SrZrCu2 (P4/mmm)

This crystal was derived from SrZrPt2 (P4/mmm) by replacing Pt by Cu.

Structure relaxed by r2SCAN in our DFT code. Relaxed separately: the hybrid HSE06 (our DFT code).

Computing times, on virtual CPUs of a shared Intel Xeon server
Method | k-points | One run
r2SCAN (our DFT code) | 11×11×5 | 61 s on 1 CPU
r2SCAN+SOC (our DFT code) | 11×11×5 | 96 s on 1 CPU
HSE06 (our DFT code) | 9×9×4 | 97 s on 2 CPUs
One run is the wall time to compute the 4-atom cell from scratch, at fixed geometry with those k-points, plus any analysis of its bands, orbitals and charges, which differs between methods.

The plasma energy is the unscreened one, from the bands' slopes on the Fermi surface, which was sampled on a fine grid of its own, and not on the k-mesh. It is not the plasmon's energy, which is shifted by transitions between bands. Among metals that have been measured, Drude fits to optical data mostly come within 10% of such values for simple and noble metals. They are up to about 40% lower for transition metals and their compounds, and lower still for strongly correlated ones. The mean over directions is a root mean square, and can be far from the value in any one direction: here the values in the basal plane and along c differ by a factor of up to 1.8. The product ρλ of resistivity and mean free path follows from the Fermi surface alone, which was sampled on a fine grid of its own, and not on the k-mesh. It assumes one mean free path λ for all electrons, and gives neither ρ nor λ by itself. The smaller it is, the less resistivity a thin film's or wire's surfaces add. As a guide to real films it is rough: among metals that have been measured, fits to resistivity against thickness match it for some, and are larger for most, at times tenfold. The mean over directions is a harmonic one, and can be far from the value in any one direction: here the values in the basal plane and along c differ by a factor of up to 3.5. HSE06 tends to make a metal's bands too wide and its moments too large, so a GGA is often nearer to measurement.

The crystal is tetragonal (P4/mmm). Its primitive cell in extended XYZ format, in Å:
4
Lattice="3.44 0 0 0 3.44 0 0 0 7.151" pbc="T T T"
Sr 0 0 0
Zr 0 0 3.576
Cu 1.72 1.72 2.267
Cu 1.72 1.72 4.884

Formation energy (eV/atom): r2SCAN gives 0.006, HSE06 gives 0.049
Volume per atom (Å³): r2SCAN gives 21.16, HSE06 gives 21.57
Drude plasma energy (mean over directions), in eV: r2SCAN gives 4.04
Resistivity times mean free path, ρλ (mean over directions), in 10⁻¹⁶ Ω m²: r2SCAN gives 13.5

It has no band gap in r2SCAN. It has none in HSE06 either. VdW-DF2 in the program VASP disagrees on the formation energy, giving −0.135 eV/atom.

At 0 K, PBEsol in our DFT code finds an imaginary vibration in a supercell of 128 atoms, which may only come from too few k-points, though HSE06 finds no imaginary vibration at the zone centre.